Relaxed structures: WMoO6

Hydrostatic pressure was applied to WMoO6. The atoms and the lattice relaxed at each pressure.

WMoO6 (P4/mmm), at 2.5 GPa, relaxed in PBEsol (VASP):
{"group": "P4/mmm", "cell": {"a": 3.786, "c": 7.572}, "sites": [["Mo", "1b", 0, 0, 0.5], ["O", "2e", 0, 0.5, 0.5], ["O", "2f", 0, 0.5, 0], ["O", "2g", 0, 0, 0.2507], ["W", "1a", 0, 0, 0]]}

WMoO6 (P4/mmm), at 5 GPa, relaxed in PBEsol (VASP):
{"group": "P4/mmm", "cell": {"a": 3.774, "c": 7.547}, "sites": [["Mo", "1b", 0, 0, 0.5], ["O", "2e", 0, 0.5, 0.5], ["O", "2f", 0, 0.5, 0], ["O", "2g", 0, 0, 0.2508], ["W", "1a", 0, 0, 0]]}

WMoO6 (P4/mmm), at 10 GPa, relaxed in PBEsol (VASP):
{"group": "P4/mmm", "cell": {"a": 3.751, "c": 7.5}, "sites": [["Mo", "1b", 0, 0, 0.5], ["O", "2e", 0, 0.5, 0.5], ["O", "2f", 0, 0.5, 0], ["O", "2g", 0, 0, 0.2508], ["W", "1a", 0, 0, 0]]}
